Relaxed structures: SnGe2

Biaxial strain was applied to SnGe2 in the (0001) plane. Positive strain is tensile. Indices refer to the conventional cell of the ordered crystal (P-3m1). On the cubic axes of the simpler crystal in which Ge and Sn aren't told apart, (0001) is of the type {111}. The atoms and the rest of the lattice relaxed, so that the only stress is the imposed one.

SnGe2 (P-3m1), relaxed in BEEF-vdW (VASP):
{"group": "P-3m1", "cell": {"a": 4.326, "c": 10.603}, "sites": [["Ge", "2d", "1/3", "2/3", 0.2267], ["Ge", "2d", "1/3", "2/3", 0.4638], ["Sn", "2c", 0, 0, 0.1367]]}

SnGe2 (P-3m1), relaxed in r2SCAN+SOC (our DFT code):
{"group": "P-3m1", "cell": {"a": 4.232, "c": 10.373}, "sites": [["Ge", "2d", "1/3", "2/3", 0.2267], ["Ge", "2d", "1/3", "2/3", 0.4639], ["Sn", "2c", 0, 0, 0.1366]]}

SnGe2 (P-3m1), relaxed in HSE06 (our DFT code):
{"group": "P-3m1", "cell": {"a": 4.235, "c": 10.375}, "sites": [["Ge", "2d", "1/3", "2/3", 0.2263], ["Ge", "2d", "1/3", "2/3", 0.4639], ["Sn", "2c", 0, 0, 0.1364]]}

SnGe2 (P-3m1), relaxed in HSE12 (our DFT code):
{"group": "P-3m1", "cell": {"a": 4.222, "c": 10.351}, "sites": [["Ge", "2d", "1/3", "2/3", 0.2261], ["Ge", "2d", "1/3", "2/3", 0.4636], ["Sn", "2c", 0, 0, 0.1363]]}

SnGe2 (P-3m1), relaxed in LDA (CP2K):
{"group": "P-3m1", "cell": {"a": 4.161, "c": 10.184}, "sites": [["Ge", "2d", "1/3", "2/3", 0.2258], ["Ge", "2d", "1/3", "2/3", 0.4638], ["Sn", "2c", 0, 0, 0.136]]}

SnGe2 (P-3m1), -1% biaxial strain in the (0001) plane, relaxed in r2SCAN (our DFT code):
{"group": "P-3m1", "cell": {"a": 4.191, "c": 10.418}, "sites": [["Ge", "2d", "1/3", "2/3", 0.2277], ["Ge", "2d", "1/3", "2/3", 0.4636], ["Sn", "2c", 0, 0, 0.136]]}

SnGe2 (P-3m1), -1% biaxial strain in the (0001) plane, relaxed in PBEsol (our DFT code):
{"group": "P-3m1", "cell": {"a": 4.182, "c": 10.413}, "sites": [["Ge", "2d", "1/3", "2/3", 0.2278], ["Ge", "2d", "1/3", "2/3", 0.4637], ["Sn", "2c", 0, 0, 0.1355]]}

SnGe2 (P-3m1), -1% biaxial strain in the (0001) plane, relaxed in BEEF-vdW (VASP):
{"group": "P-3m1", "cell": {"a": 4.282, "c": 10.643}, "sites": [["Ge", "2d", "1/3", "2/3", 0.2275], ["Ge", "2d", "1/3", "2/3", 0.4634], ["Sn", "2c", 0, 0, 0.1359]]}

SnGe2 (P-3m1), -1% biaxial strain in the (0001) plane, relaxed in r2SCAN+SOC (our DFT code):
{"group": "P-3m1", "cell": {"a": 4.19, "c": 10.415}, "sites": [["Ge", "2d", "1/3", "2/3", 0.2276], ["Ge", "2d", "1/3", "2/3", 0.4636], ["Sn", "2c", 0, 0, 0.1359]]}

SnGe2 (P-3m1), -1% biaxial strain in the (0001) plane, relaxed in HSE06 (our DFT code):
{"group": "P-3m1", "cell": {"a": 4.193, "c": 10.418}, "sites": [["Ge", "2d", "1/3", "2/3", 0.2271], ["Ge", "2d", "1/3", "2/3", 0.4634], ["Sn", "2c", 0, 0, 0.1356]]}

SnGe2 (P-3m1), -1% biaxial strain in the (0001) plane, relaxed in HSE12 (our DFT code):
{"group": "P-3m1", "cell": {"a": 4.18, "c": 10.393}, "sites": [["Ge", "2d", "1/3", "2/3", 0.2269], ["Ge", "2d", "1/3", "2/3", 0.4632], ["Sn", "2c", 0, 0, 0.1356]]}

SnGe2 (P-3m1), -1% biaxial strain in the (0001) plane, relaxed in LDA (CP2K):
{"group": "P-3m1", "cell": {"a": 4.119, "c": 10.227}, "sites": [["Ge", "2d", "1/3", "2/3", 0.2267], ["Ge", "2d", "1/3", "2/3", 0.4634], ["Sn", "2c", 0, 0, 0.1353]]}

SnGe2 (P-3m1), -0.5% biaxial strain in the (0001) plane, relaxed in r2SCAN (our DFT code):
{"group": "P-3m1", "cell": {"a": 4.212, "c": 10.397}, "sites": [["Ge", "2d", "1/3", "2/3", 0.2273], ["Ge", "2d", "1/3", "2/3", 0.4637], ["Sn", "2c", 0, 0, 0.1363]]}

SnGe2 (P-3m1), -0.5% biaxial strain in the (0001) plane, relaxed in PBEsol (our DFT code):
{"group": "P-3m1", "cell": {"a": 4.203, "c": 10.389}, "sites": [["Ge", "2d", "1/3", "2/3", 0.2273], ["Ge", "2d", "1/3", "2/3", 0.4639], ["Sn", "2c", 0, 0, 0.1359]]}

SnGe2 (P-3m1), -0.5% biaxial strain in the (0001) plane, relaxed in BEEF-vdW (VASP):
{"group": "P-3m1", "cell": {"a": 4.304, "c": 10.623}, "sites": [["Ge", "2d", "1/3", "2/3", 0.2271], ["Ge", "2d", "1/3", "2/3", 0.4636], ["Sn", "2c", 0, 0, 0.1363]]}

SnGe2 (P-3m1), -0.5% biaxial strain in the (0001) plane, relaxed in r2SCAN+SOC (our DFT code):
{"group": "P-3m1", "cell": {"a": 4.211, "c": 10.394}, "sites": [["Ge", "2d", "1/3", "2/3", 0.2272], ["Ge", "2d", "1/3", "2/3", 0.4637], ["Sn", "2c", 0, 0, 0.1363]]}

SnGe2 (P-3m1), -0.5% biaxial strain in the (0001) plane, relaxed in HSE06 (our DFT code):
{"group": "P-3m1", "cell": {"a": 4.214, "c": 10.397}, "sites": [["Ge", "2d", "1/3", "2/3", 0.2267], ["Ge", "2d", "1/3", "2/3", 0.4636], ["Sn", "2c", 0, 0, 0.136]]}

SnGe2 (P-3m1), -0.5% biaxial strain in the (0001) plane, relaxed in HSE12 (our DFT code):
{"group": "P-3m1", "cell": {"a": 4.201, "c": 10.372}, "sites": [["Ge", "2d", "1/3", "2/3", 0.2265], ["Ge", "2d", "1/3", "2/3", 0.4634], ["Sn", "2c", 0, 0, 0.1359]]}

SnGe2 (P-3m1), -0.5% biaxial strain in the (0001) plane, relaxed in LDA (CP2K):
{"group": "P-3m1", "cell": {"a": 4.14, "c": 10.206}, "sites": [["Ge", "2d", "1/3", "2/3", 0.2263], ["Ge", "2d", "1/3", "2/3", 0.4636], ["Sn", "2c", 0, 0, 0.1357]]}

SnGe2 (P-3m1), +0.5% biaxial strain in the (0001) plane, relaxed in r2SCAN (our DFT code):
{"group": "P-3m1", "cell": {"a": 4.254, "c": 10.356}, "sites": [["Ge", "2d", "1/3", "2/3", 0.2264], ["Ge", "2d", "1/3", "2/3", 0.464], ["Sn", "2c", 0, 0, 0.137]]}

SnGe2 (P-3m1), +0.5% biaxial strain in the (0001) plane, relaxed in PBEsol (our DFT code):
{"group": "P-3m1", "cell": {"a": 4.245, "c": 10.342}, "sites": [["Ge", "2d", "1/3", "2/3", 0.2263], ["Ge", "2d", "1/3", "2/3", 0.4643], ["Sn", "2c", 0, 0, 0.1367]]}

SnGe2 (P-3m1), +0.5% biaxial strain in the (0001) plane, relaxed in BEEF-vdW (VASP):
{"group": "P-3m1", "cell": {"a": 4.347, "c": 10.583}, "sites": [["Ge", "2d", "1/3", "2/3", 0.2263], ["Ge", "2d", "1/3", "2/3", 0.4639], ["Sn", "2c", 0, 0, 0.137]]}

SnGe2 (P-3m1), +0.5% biaxial strain in the (0001) plane, relaxed in r2SCAN+SOC (our DFT code):
{"group": "P-3m1", "cell": {"a": 4.253, "c": 10.353}, "sites": [["Ge", "2d", "1/3", "2/3", 0.2263], ["Ge", "2d", "1/3", "2/3", 0.464], ["Sn", "2c", 0, 0, 0.137]]}

SnGe2 (P-3m1), +0.5% biaxial strain in the (0001) plane, relaxed in HSE06 (our DFT code):
{"group": "P-3m1", "cell": {"a": 4.256, "c": 10.353}, "sites": [["Ge", "2d", "1/3", "2/3", 0.2259], ["Ge", "2d", "1/3", "2/3", 0.4642], ["Sn", "2c", 0, 0, 0.1367]]}

SnGe2 (P-3m1), +0.5% biaxial strain in the (0001) plane, relaxed in HSE12 (our DFT code):
{"group": "P-3m1", "cell": {"a": 4.243, "c": 10.331}, "sites": [["Ge", "2d", "1/3", "2/3", 0.2257], ["Ge", "2d", "1/3", "2/3", 0.4638], ["Sn", "2c", 0, 0, 0.1366]]}

SnGe2 (P-3m1), +0.5% biaxial strain in the (0001) plane, relaxed in LDA (CP2K):
{"group": "P-3m1", "cell": {"a": 4.182, "c": 10.164}, "sites": [["Ge", "2d", "1/3", "2/3", 0.2254], ["Ge", "2d", "1/3", "2/3", 0.464], ["Sn", "2c", 0, 0, 0.1364]]}

SnGe2 (P-3m1), +1% biaxial strain in the (0001) plane, relaxed in r2SCAN (our DFT code):
{"group": "P-3m1", "cell": {"a": 4.275, "c": 10.336}, "sites": [["Ge", "2d", "1/3", "2/3", 0.2259], ["Ge", "2d", "1/3", "2/3", 0.4642], ["Sn", "2c", 0, 0, 0.1374]]}

SnGe2 (P-3m1), +1% biaxial strain in the (0001) plane, relaxed in PBEsol (our DFT code):
{"group": "P-3m1", "cell": {"a": 4.266, "c": 10.318}, "sites": [["Ge", "2d", "1/3", "2/3", 0.2258], ["Ge", "2d", "1/3", "2/3", 0.4645], ["Sn", "2c", 0, 0, 0.1371]]}

SnGe2 (P-3m1), +1% biaxial strain in the (0001) plane, relaxed in BEEF-vdW (VASP):
{"group": "P-3m1", "cell": {"a": 4.369, "c": 10.564}, "sites": [["Ge", "2d", "1/3", "2/3", 0.2259], ["Ge", "2d", "1/3", "2/3", 0.4641], ["Sn", "2c", 0, 0, 0.1374]]}

SnGe2 (P-3m1), +1% biaxial strain in the (0001) plane, relaxed in r2SCAN+SOC (our DFT code):
{"group": "P-3m1", "cell": {"a": 4.274, "c": 10.333}, "sites": [["Ge", "2d", "1/3", "2/3", 0.2258], ["Ge", "2d", "1/3", "2/3", 0.4642], ["Sn", "2c", 0, 0, 0.1373]]}

SnGe2 (P-3m1), +1% biaxial strain in the (0001) plane, relaxed in HSE06 (our DFT code):
{"group": "P-3m1", "cell": {"a": 4.277, "c": 10.331}, "sites": [["Ge", "2d", "1/3", "2/3", 0.2254], ["Ge", "2d", "1/3", "2/3", 0.4644], ["Sn", "2c", 0, 0, 0.1371]]}

SnGe2 (P-3m1), +1% biaxial strain in the (0001) plane, relaxed in HSE12 (our DFT code):
{"group": "P-3m1", "cell": {"a": 4.264, "c": 10.31}, "sites": [["Ge", "2d", "1/3", "2/3", 0.2253], ["Ge", "2d", "1/3", "2/3", 0.4641], ["Sn", "2c", 0, 0, 0.137]]}

SnGe2 (P-3m1), +1% biaxial strain in the (0001) plane, relaxed in LDA (CP2K):
{"group": "P-3m1", "cell": {"a": 4.202, "c": 10.144}, "sites": [["Ge", "2d", "1/3", "2/3", 0.225], ["Ge", "2d", "1/3", "2/3", 0.4642], ["Sn", "2c", 0, 0, 0.1367]]}

SnGe2 (P-3m1), +1% biaxial strain in the (0001) plane, other dimensions held, relaxed in r2SCAN (our DFT code):
{"group": "P-3m1", "cell": {"a": 4.275, "c": 10.376}, "sites": [["Ge", "2d", "1/3", "2/3", 0.2261], ["Ge", "2d", "1/3", "2/3", 0.464], ["Sn", "2c", 0, 0, 0.1372]]}

SnGe2 (P-3m1), +1% biaxial strain in the (0001) plane, other dimensions held, relaxed in PBEsol (our DFT code):
{"group": "P-3m1", "cell": {"a": 4.266, "c": 10.365}, "sites": [["Ge", "2d", "1/3", "2/3", 0.2261], ["Ge", "2d", "1/3", "2/3", 0.4643], ["Sn", "2c", 0, 0, 0.1369]]}

SnGe2 (P-3m1), +1% biaxial strain in the (0001) plane, other dimensions held, relaxed in BEEF-vdW (VASP):
{"group": "P-3m1", "cell": {"a": 4.369, "c": 10.602}, "sites": [["Ge", "2d", "1/3", "2/3", 0.2261], ["Ge", "2d", "1/3", "2/3", 0.4639], ["Sn", "2c", 0, 0, 0.1372]]}

SnGe2 (P-3m1), +1% biaxial strain in the (0001) plane, other dimensions held, relaxed in r2SCAN+SOC (our DFT code):
{"group": "P-3m1", "cell": {"a": 4.274, "c": 10.372}, "sites": [["Ge", "2d", "1/3", "2/3", 0.2261], ["Ge", "2d", "1/3", "2/3", 0.464], ["Sn", "2c", 0, 0, 0.1372]]}

SnGe2 (P-3m1), +1% biaxial strain in the (0001) plane, other dimensions held, relaxed in HSE06 (our DFT code):
{"group": "P-3m1", "cell": {"a": 4.277, "c": 10.375}, "sites": [["Ge", "2d", "1/3", "2/3", 0.2257], ["Ge", "2d", "1/3", "2/3", 0.4642], ["Sn", "2c", 0, 0, 0.137]]}

SnGe2 (P-3m1), +1% biaxial strain in the (0001) plane, other dimensions held, relaxed in HSE12 (our DFT code):
{"group": "P-3m1", "cell": {"a": 4.264, "c": 10.352}, "sites": [["Ge", "2d", "1/3", "2/3", 0.2255], ["Ge", "2d", "1/3", "2/3", 0.4638], ["Sn", "2c", 0, 0, 0.1369]]}

SnGe2 (P-3m1), +1% biaxial strain in the (0001) plane, other dimensions held, relaxed in LDA (CP2K):
{"group": "P-3m1", "cell": {"a": 4.202, "c": 10.185}, "sites": [["Ge", "2d", "1/3", "2/3", 0.2252], ["Ge", "2d", "1/3", "2/3", 0.464], ["Sn", "2c", 0, 0, 0.1366]]}
